Relaxed structures: ScHfSb

One point defect at a time was put into ScHfSb: Sb-on-Sc antisite; Sc interstitial; Ar interstitial. The perfect cell has 24 atoms. Its lattice was held, and the atoms relaxed.

ScHfSb (P4/nmm), relaxed in r2SCAN:
{"group": "P4/nmm", "origin": 2, "cell": {"a": 4.195, "c": 7.779}, "sites": [["Hf", "2a", 0.25, 0.75, 0], ["Sb", "2c", 0.25, 0.25, 0.7203], ["Sc", "2c", 0.25, 0.25, 0.3415]]}

A neutral Sb-on-Sc antisite in ScHfSb (P4/nmm), 24-atom cell, relaxed in r2SCAN:
{"group": "I4mm", "cell": {"a": 8.39, "c": 15.558}, "sites": [["Hf", "8d", 0, 0.2503, 0.5019], ["Hf", "8d", 0, 0.2524, 0.0007], ["Sb", "2a", 0, 0, 0.1416], ["Sb", "2a", 0, 0, 0.3656], ["Sb", "2a", 0, 0, 0.8617], ["Sb", "4b", 0, 0.5, 0.3594], ["Sb", "8c", 0.2417, 0.2417, 0.6405], ["Sc", "2a", 0, 0, 0.6741], ["Sc", "4b", 0, 0.5, 0.1713], ["Sc", "8c", 0.2474, 0.2474, 0.8308]]}

A neutral Sb-on-Sc antisite in ScHfSb (P4/nmm), 24-atom cell, relaxed in PBEsol:
{"group": "I4mm", "cell": {"a": 8.284, "c": 15.478}, "sites": [["Hf", "8d", 0, 0.2513, 0.0008], ["Hf", "8d", 0, 0.2513, 0.5015], ["Sb", "2a", 0, 0, 0.1472], ["Sb", "2a", 0, 0, 0.3658], ["Sb", "2a", 0, 0, 0.8617], ["Sb", "4b", 0, 0.5, 0.3595], ["Sb", "8c", 0.2415, 0.2415, 0.64], ["Sc", "2a", 0, 0, 0.6751], ["Sc", "4b", 0, 0.5, 0.1723], ["Sc", "8c", 0.2473, 0.2473, 0.8293]]}

A neutral Sb-on-Sc antisite in ScHfSb (P4/nmm), 24-atom cell, relaxed in r2SCAN+SOC:
{"group": "I4mm", "cell": {"a": 8.406, "c": 15.498}, "sites": [["Hf", "8d", 0, 0.2499, 0.5017], ["Hf", "8d", 0, 0.2529, 0.0008], ["Sb", "2a", 0, 0, 0.1402], ["Sb", "2a", 0, 0, 0.365], ["Sb", "2a", 0, 0, 0.8621], ["Sb", "4b", 0, 0.5, 0.3594], ["Sb", "8c", 0.2415, 0.2415, 0.6407], ["Sc", "2a", 0, 0, 0.6738], ["Sc", "4b", 0, 0.5, 0.1707], ["Sc", "8c", 0.2473, 0.2473, 0.8315]]}

A neutral Sc interstitial in ScHfSb (P4/nmm), 24-atom cell, relaxed in r2SCAN:
{"group": "I-4m2", "cell": {"a": 8.39, "c": 15.558}, "sites": [["Hf", "2c", 0, 0.5, 0.25], ["Hf", "2d", 0, 0.5, 0.75], ["Hf", "4e", 0, 0, 0.2371], ["Hf", "8h", 0.2457, 0.2543, 0.25], ["Sb", "8i", 0, 0.2306, 0.6163], ["Sb", "8i", 0, 0.2605, 0.1099], ["Sc", "2a", 0, 0, 0], ["Sc", "8i", 0, 0.2497, 0.4262], ["Sc", "8i", 0, 0.2943, 0.9146]]}

A neutral Sc interstitial in ScHfSb (P4/nmm), 24-atom cell, relaxed in PBEsol:
{"group": "I-4m2", "cell": {"a": 8.284, "c": 15.478}, "sites": [["Hf", "2a", 0, 0, 0], ["Hf", "2b", 0, 0, 0.5], ["Hf", "4f", 0, 0.5, 0.5129], ["Hf", "8g", 0.2456, 0.2456, 0], ["Sb", "8i", 0, 0.2388, 0.8599], ["Sb", "8i", 0, 0.2702, 0.3667], ["Sc", "2d", 0, 0.5, 0.75], ["Sc", "8i", 0, 0.2067, 0.6649], ["Sc", "8i", 0, 0.2501, 0.1777]]}

A neutral Sc interstitial in ScHfSb (P4/nmm), 24-atom cell, relaxed in r2SCAN+SOC:
{"group": "I-4m2", "cell": {"a": 8.406, "c": 15.498}, "sites": [["Hf", "2a", 0, 0, 0], ["Hf", "2b", 0, 0, 0.5], ["Hf", "4f", 0, 0.5, 0.0131], ["Hf", "8g", 0.2457, 0.2457, 0.5], ["Sb", "8i", 0, 0.2394, 0.3598], ["Sb", "8i", 0, 0.2694, 0.8662], ["Sc", "2c", 0, 0.5, 0.25], ["Sc", "8i", 0, 0.2052, 0.1642], ["Sc", "8i", 0, 0.2505, 0.6756]]}

A neutral Ar interstitial in ScHfSb (P4/nmm), 24-atom cell, relaxed in r2SCAN:
{"group": "I-4m2", "cell": {"a": 8.39, "c": 15.558}, "sites": [["Ar", "2c", 0, 0.5, 0.25], ["Hf", "2a", 0, 0, 0], ["Hf", "2b", 0, 0, 0.5], ["Hf", "4f", 0, 0.5, 0.0029], ["Hf", "8g", 0.2482, 0.2482, 0], ["Sb", "8i", 0, 0.2319, 0.3681], ["Sb", "8i", 0, 0.2577, 0.862], ["Sc", "8i", 0, 0.2277, 0.1691], ["Sc", "8i", 0, 0.25, 0.6741]]}

A neutral Ar interstitial in ScHfSb (P4/nmm), 24-atom cell, relaxed in PBEsol:
{"group": "I-4m2", "cell": {"a": 8.284, "c": 15.478}, "sites": [["Ar", "2d", 0, 0.5, 0.75], ["Hf", "2a", 0, 0, 0], ["Hf", "2b", 0, 0, 0.5], ["Hf", "4f", 0, 0.5, 0.5033], ["Hf", "8g", 0.2482, 0.2482, 0.5], ["Sb", "8i", 0, 0.2323, 0.8676], ["Sb", "8i", 0, 0.2579, 0.3623], ["Sc", "8i", 0, 0.2292, 0.6698], ["Sc", "8i", 0, 0.2503, 0.1752]]}

A neutral Ar interstitial in ScHfSb (P4/nmm), 24-atom cell, relaxed in r2SCAN+SOC:
{"group": "I-4m2", "cell": {"a": 8.406, "c": 15.498}, "sites": [["Ar", "2c", 0, 0.5, 0.25], ["Hf", "2a", 0, 0, 0], ["Hf", "2b", 0, 0, 0.5], ["Hf", "4f", 0, 0.5, 0.0029], ["Hf", "8g", 0.2482, 0.2482, 0], ["Sb", "8i", 0, 0.2316, 0.368], ["Sb", "8i", 0, 0.2576, 0.862], ["Sc", "8i", 0, 0.2275, 0.1687], ["Sc", "8i", 0, 0.2502, 0.6735]]}
